Relaxed structures: Si4GeSn3

In Si4GeSn3, every Si atom was replaced by Ta or Pb. Each began in the structure of Si4GeSn3, and the atoms and the lattice relaxed within its symmetry.

Ta4GeSn3 (Cmmm), unstable to distortion according to a learned potential, relaxed in PBEsol (our DFT code):
{"group": "Cmmm", "cell": {"a": 7.328, "b": 8.658, "c": 4.707}, "sites": [["Ge", "2d", 0, 0, 0.5], ["Sn", "2c", 0, 0.5, 0.5], ["Sn", "4i", 0, 0.2813, 0], ["Ta", "4f", 0.25, 0.25, 0.5], ["Ta", "4g", 0.1937, 0, 0]]}

Ta4GeSn3 (Cmmm), unstable to distortion according to a learned potential, relaxed in HSE06 (our DFT code):
{"group": "Cmmm", "cell": {"a": 7.542, "b": 8.385, "c": 4.801}, "sites": [["Ge", "2a", 0, 0, 0], ["Sn", "2b", 0, 0.5, 0], ["Sn", "4j", 0, 0.2859, 0.5], ["Ta", "4e", 0.25, 0.25, 0], ["Ta", "4h", 0.1921, 0, 0.5]]}

Pb4GeSn3 (Cmm2), relaxed in PBEsol (our DFT code):
{"group": "Cmm2", "cell": {"a": 9.264, "b": 9.378, "c": 6.696}, "sites": [["Ge", "2a", 0, 0, 0.006], ["Pb", "4c", 0.25, 0.25, 0.4915], ["Pb", "4e", 0, 0.2414, 0.7666], ["Sn", "2b", 0, 0.5, 0.0058], ["Sn", "4d", 0.2407, 0, 0.236]]}

Pb4GeSn3 (Cmm2), relaxed in HSE06 (our DFT code):
{"group": "Cmm2", "cell": {"a": 9.326, "b": 9.39, "c": 6.696}, "sites": [["Ge", "2a", 0, 0, 0.006], ["Pb", "4c", 0.25, 0.25, 0.4925], ["Pb", "4e", 0, 0.242, 0.7651], ["Sn", "2b", 0, 0.5, 0.0064], ["Sn", "4d", 0.241, 0, 0.2361]]}

Pb4GeSn3 (Cmm2), relaxed in LDA (CP2K):
{"group": "Cmm2", "cell": {"a": 9.08, "b": 9.125, "c": 6.48}, "sites": [["Ge", "2a", 0, 0, 0.0049], ["Pb", "4c", 0.25, 0.25, 0.4948], ["Pb", "4e", 0, 0.2421, 0.7625], ["Sn", "2b", 0, 0.5, 0.004], ["Sn", "4d", 0.2421, 0, 0.2382]]}
